Relaxed structures: Ge2Bi2Te5

In Ge2Bi2Te5, every Te atom was replaced by S or Se. Each began in the structure of Ge2Bi2Te5, and the atoms and the lattice relaxed within its symmetry.

Ge2Bi2S5 (Cm), unstable to distortion according to a learned potential, relaxed in HSE06 (VASP):
{"group": "Cm", "cell": {"a": 12.577, "b": 5.541, "c": 8.731, "beta": 131.08}, "sites": [["Bi", "2a", 0.1824, 0.5, 0.7733], ["Bi", "2a", 0.3103, 0, 0.2304], ["Ge", "2a", 0.0589, 0, 0.3388], ["Ge", "2a", 0.4812, 0, 0.9734], ["S", "2a", 0.0088, 0, 0.0267], ["S", "2a", 0.0752, 0.5, 0.3771], ["S", "2a", 0.2422, 0, 0.846], ["S", "2a", 0.3123, 0.5, 0.1947], ["S", "2a", 0.4287, 0, 0.6397]]}

Ge2Bi2Se5 (Cm), relaxed in HSE06 (VASP):
{"group": "Cm", "cell": {"a": 12.948, "b": 5.773, "c": 9.1, "beta": 132.16}, "sites": [["Bi", "2a", 0.1776, 0.5, 0.7751], ["Bi", "2a", 0.3102, 0, 0.2189], ["Ge", "2a", 0.0681, 0, 0.3479], ["Ge", "2a", 0.4834, 0, 0.9729], ["Se", "2a", 0.0101, 0, 0.0234], ["Se", "2a", 0.0911, 0.5, 0.3917], ["Se", "2a", 0.2323, 0, 0.8348], ["Se", "2a", 0.3127, 0.5, 0.2048], ["Se", "2a", 0.4145, 0, 0.6306]]}
